Relaxed structures: HfZr2Ga2

In HfZr2Ga2, one Ga atom in 12 was replaced by Al, Zn or Sn. All runs used one cell of 30 atoms, in which the atoms and the lattice relaxed.

HfZr2Ga2 (P4/mbm), relaxed in HSE12s:
{"group": "P4/mbm", "cell": {"a": 7.309, "c": 3.706}, "sites": [["Ga", "4g", 0.1242, 0.3758, 0], ["Hf", "2a", 0, 0, 0], ["Zr", "4h", 0.1754, 0.6754, 0.5]]}

Al substituting for Ga in HfZr2Ga2 (P4/mbm), 1 in 12, relaxed in r2SCAN:
{"group": "Amm2", "cell": {"a": 11.142, "b": 10.305, "c": 10.303}, "sites": [["Al", "2a", 0, 0, 0.8776], ["Ga", "2a", 0, 0, 0.1238], ["Ga", "4c", 0.3318, 0, 0.8761], ["Ga", "4c", 0.333, 0, 0.1241], ["Ga", "4d", 0, 0.1239, 0.4997], ["Ga", "8f", 0.3347, 0.1239, 0.4998], ["Hf", "4d", 0, 0.2499, 0.25], ["Hf", "8f", 0.3328, 0.2499, 0.2497], ["Zr", "2b", 0.5, 0, 0.3232], ["Zr", "2b", 0.5, 0, 0.6774], ["Zr", "4c", 0.1668, 0, 0.3251], ["Zr", "4c", 0.1672, 0, 0.6736], ["Zr", "4e", 0.5, 0.1748, 0.9998], ["Zr", "8f", 0.1675, 0.1776, 0.0008]]}

Al substituting for Ga in HfZr2Ga2 (P4/mbm), 1 in 12, relaxed in PBEsol:
{"group": "Amm2", "cell": {"a": 11.008, "b": 10.229, "c": 10.226}, "sites": [["Al", "2a", 0, 0, 0.8776], ["Ga", "2a", 0, 0, 0.1238], ["Ga", "4c", 0.3314, 0, 0.8763], ["Ga", "4c", 0.3328, 0, 0.1238], ["Ga", "4d", 0, 0.1236, 0.4997], ["Ga", "8f", 0.3351, 0.1236, 0.4997], ["Hf", "4d", 0, 0.2497, 0.2498], ["Hf", "8f", 0.3328, 0.2499, 0.2497], ["Zr", "2b", 0.5, 0, 0.3225], ["Zr", "2b", 0.5, 0, 0.6782], ["Zr", "4c", 0.1669, 0, 0.3249], ["Zr", "4c", 0.1674, 0, 0.6736], ["Zr", "4e", 0.5, 0.175, 0.9998], ["Zr", "8f", 0.1675, 0.1783, 0.001]]}

Al substituting for Ga in HfZr2Ga2 (P4/mbm), 1 in 12, relaxed in HSE06:
{"group": "Amm2", "cell": {"a": 11.086, "b": 10.346, "c": 10.344}, "sites": [["Al", "2a", 0, 0, 0.8771], ["Ga", "2a", 0, 0, 0.1236], ["Ga", "4c", 0.3319, 0, 0.8758], ["Ga", "4c", 0.333, 0, 0.1245], ["Ga", "4d", 0, 0.124, 0.4997], ["Ga", "8f", 0.3348, 0.1242, 0.4997], ["Hf", "4d", 0, 0.25, 0.7501], ["Hf", "8f", 0.3312, 0.25, 0.2497], ["Zr", "2b", 0.5, 0, 0.3236], ["Zr", "2b", 0.5, 0, 0.6771], ["Zr", "4c", 0.1668, 0, 0.3255], ["Zr", "4c", 0.1673, 0, 0.6731], ["Zr", "4e", 0.5, 0.1744, 0.9998], ["Zr", "8f", 0.1676, 0.1773, 0.0009]]}

Al substituting for Ga in HfZr2Ga2 (P4/mbm), 1 in 12, relaxed in HSE12s:
{"group": "Amm2", "cell": {"a": 11.098, "b": 10.359, "c": 10.358}, "sites": [["Al", "2a", 0, 0, 0.8771], ["Ga", "2a", 0, 0, 0.1236], ["Ga", "4c", 0.3319, 0, 0.8759], ["Ga", "4c", 0.333, 0, 0.1244], ["Ga", "4d", 0, 0.1239, 0.4997], ["Ga", "8f", 0.3346, 0.1241, 0.4998], ["Hf", "4d", 0, 0.2499, 0.7501], ["Hf", "8f", 0.332, 0.25, 0.2498], ["Zr", "2b", 0.5, 0, 0.3238], ["Zr", "2b", 0.5, 0, 0.6769], ["Zr", "4c", 0.1667, 0, 0.3255], ["Zr", "4c", 0.1672, 0, 0.6732], ["Zr", "4e", 0.5, 0.1745, 0.9998], ["Zr", "8f", 0.1674, 0.1771, 0.0008]]}

Zn substituting for Ga in HfZr2Ga2 (P4/mbm), 1 in 12, relaxed in r2SCAN:
{"group": "Amm2", "cell": {"a": 11.163, "b": 10.283, "c": 10.278}, "sites": [["Ga", "2a", 0, 0, 0.1228], ["Ga", "4c", 0.3323, 0, 0.8762], ["Ga", "4c", 0.3333, 0, 0.124], ["Ga", "4d", 0, 0.1238, 0.4995], ["Ga", "8f", 0.3337, 0.124, 0.5], ["Hf", "4d", 0, 0.2496, 0.7496], ["Hf", "8f", 0.3328, 0.2498, 0.75], ["Zn", "2a", 0, 0, 0.8766], ["Zr", "2b", 0.5, 0, 0.3239], ["Zr", "2b", 0.5, 0, 0.6764], ["Zr", "4c", 0.1668, 0, 0.6753], ["Zr", "4c", 0.1672, 0, 0.3242], ["Zr", "4e", 0.5, 0.1754, 0.9999], ["Zr", "8f", 0.1669, 0.1763, 0.0008]]}

Zn substituting for Ga in HfZr2Ga2 (P4/mbm), 1 in 12, relaxed in PBEsol:
{"group": "Amm2", "cell": {"a": 11.027, "b": 10.205, "c": 10.2}, "sites": [["Ga", "2a", 0, 0, 0.1226], ["Ga", "4c", 0.3324, 0, 0.8764], ["Ga", "4c", 0.3334, 0, 0.1239], ["Ga", "4d", 0, 0.1236, 0.4993], ["Ga", "8f", 0.3337, 0.1237, 0.5], ["Hf", "4d", 0, 0.2493, 0.7496], ["Hf", "8f", 0.3327, 0.2497, 0.75], ["Zn", "2a", 0, 0, 0.8769], ["Zr", "2b", 0.5, 0, 0.3236], ["Zr", "2b", 0.5, 0, 0.6768], ["Zr", "4c", 0.1667, 0, 0.6756], ["Zr", "4c", 0.1672, 0, 0.3238], ["Zr", "4e", 0.5, 0.176, 0.9999], ["Zr", "8f", 0.1669, 0.1766, 0.0008]]}

Zn substituting for Ga in HfZr2Ga2 (P4/mbm), 1 in 12, relaxed in HSE06:
{"group": "Amm2", "cell": {"a": 11.077, "b": 10.344, "c": 10.339}, "sites": [["Ga", "2a", 0, 0, 0.123], ["Ga", "4c", 0.3312, 0, 0.8761], ["Ga", "4c", 0.333, 0, 0.124], ["Ga", "4d", 0, 0.1237, 0.4992], ["Ga", "8f", 0.3344, 0.1242, 0.4998], ["Hf", "4d", 0, 0.2498, 0.2493], ["Hf", "8f", 0.3321, 0.2497, 0.75], ["Zn", "2a", 0, 0, 0.876], ["Zr", "2b", 0.5, 0, 0.3238], ["Zr", "2b", 0.5, 0, 0.6769], ["Zr", "4c", 0.1671, 0, 0.6735], ["Zr", "4c", 0.1676, 0, 0.3251], ["Zr", "4e", 0.5, 0.1746, 0], ["Zr", "8f", 0.1667, 0.177, 0.0016]]}

Zn substituting for Ga in HfZr2Ga2 (P4/mbm), 1 in 12, relaxed in HSE12s:
{"group": "Amm2", "cell": {"a": 11.082, "b": 10.362, "c": 10.358}, "sites": [["Ga", "2a", 0, 0, 0.123], ["Ga", "4c", 0.331, 0, 0.8762], ["Ga", "4c", 0.333, 0, 0.124], ["Ga", "4d", 0, 0.1236, 0.4991], ["Ga", "8f", 0.3345, 0.1241, 0.4998], ["Hf", "4d", 0, 0.2496, 0.2492], ["Hf", "8f", 0.3319, 0.2497, 0.75], ["Zn", "2a", 0, 0, 0.8762], ["Zr", "2b", 0.5, 0, 0.3239], ["Zr", "2b", 0.5, 0, 0.6769], ["Zr", "4c", 0.1671, 0, 0.6732], ["Zr", "4c", 0.1675, 0, 0.3252], ["Zr", "4e", 0.5, 0.1746, 0.9999], ["Zr", "8f", 0.1667, 0.1772, 0.0017]]}

Sn substituting for Ga in HfZr2Ga2 (P4/mbm), 1 in 12, relaxed in r2SCAN:
{"group": "Amm2", "cell": {"a": 11.188, "b": 10.325, "c": 10.339}, "sites": [["Ga", "2a", 0, 0, 0.131], ["Ga", "4c", 0.3319, 0, 0.876], ["Ga", "4c", 0.3328, 0, 0.1243], ["Ga", "4d", 0, 0.1242, 0.4999], ["Ga", "8f", 0.3374, 0.1243, 0.4986], ["Hf", "4d", 0, 0.2454, 0.2474], ["Hf", "8f", 0.3333, 0.2499, 0.75], ["Sn", "2a", 0, 0, 0.8738], ["Zr", "2b", 0.5, 0, 0.3215], ["Zr", "2b", 0.5, 0, 0.6784], ["Zr", "4c", 0.1677, 0, 0.3266], ["Zr", "4c", 0.1723, 0, 0.6683], ["Zr", "4e", 0.5, 0.1732, 0.0002], ["Zr", "8f", 0.1692, 0.1798, 0.0039]]}

Sn substituting for Ga in HfZr2Ga2 (P4/mbm), 1 in 12, relaxed in PBEsol:
{"group": "Amm2", "cell": {"a": 11.05, "b": 10.249, "c": 10.26}, "sites": [["Ga", "2a", 0, 0, 0.1307], ["Ga", "4c", 0.3315, 0, 0.8764], ["Ga", "4c", 0.3325, 0, 0.124], ["Ga", "4d", 0, 0.1239, 0.5001], ["Ga", "8f", 0.3378, 0.124, 0.4985], ["Hf", "4d", 0, 0.2453, 0.2476], ["Hf", "8f", 0.3334, 0.2498, 0.7499], ["Sn", "2a", 0, 0, 0.8741], ["Zr", "2b", 0.5, 0, 0.3207], ["Zr", "2b", 0.5, 0, 0.6792], ["Zr", "4c", 0.1677, 0, 0.3265], ["Zr", "4c", 0.1723, 0, 0.6687], ["Zr", "4e", 0.5, 0.1734, 0], ["Zr", "8f", 0.1691, 0.1804, 0.0038]]}

Sn substituting for Ga in HfZr2Ga2 (P4/mbm), 1 in 12, relaxed in HSE06:
{"group": "Amm2", "cell": {"a": 11.127, "b": 10.365, "c": 10.38}, "sites": [["Ga", "2a", 0, 0, 0.1307], ["Ga", "4c", 0.332, 0, 0.8759], ["Ga", "4c", 0.3326, 0, 0.1245], ["Ga", "4d", 0, 0.1243, 0.4998], ["Ga", "8f", 0.3378, 0.1246, 0.4983], ["Hf", "4d", 0, 0.2456, 0.2474], ["Hf", "8f", 0.3316, 0.25, 0.7499], ["Sn", "2a", 0, 0, 0.8736], ["Zr", "2b", 0.5, 0, 0.3211], ["Zr", "2b", 0.5, 0, 0.6784], ["Zr", "4c", 0.1676, 0, 0.327], ["Zr", "4c", 0.1729, 0, 0.668], ["Zr", "4e", 0.5, 0.1724, 0.0009], ["Zr", "8f", 0.1691, 0.1794, 0.0041]]}

Sn substituting for Ga in HfZr2Ga2 (P4/mbm), 1 in 12, relaxed in HSE12s:
{"group": "Amm2", "cell": {"a": 11.142, "b": 10.376, "c": 10.39}, "sites": [["Ga", "2a", 0, 0, 0.1307], ["Ga", "4c", 0.3319, 0, 0.876], ["Ga", "4c", 0.3326, 0, 0.1244], ["Ga", "4d", 0, 0.1242, 0.4998], ["Ga", "8f", 0.3375, 0.1245, 0.4985], ["Hf", "4d", 0, 0.2458, 0.2475], ["Hf", "8f", 0.3324, 0.2499, 0.7499], ["Sn", "2a", 0, 0, 0.8737], ["Zr", "2b", 0.5, 0, 0.3214], ["Zr", "2b", 0.5, 0, 0.6783], ["Zr", "4c", 0.1677, 0, 0.3269], ["Zr", "4c", 0.1726, 0, 0.6682], ["Zr", "4e", 0.5, 0.1724, 0.0006], ["Zr", "8f", 0.1689, 0.1792, 0.0039]]}
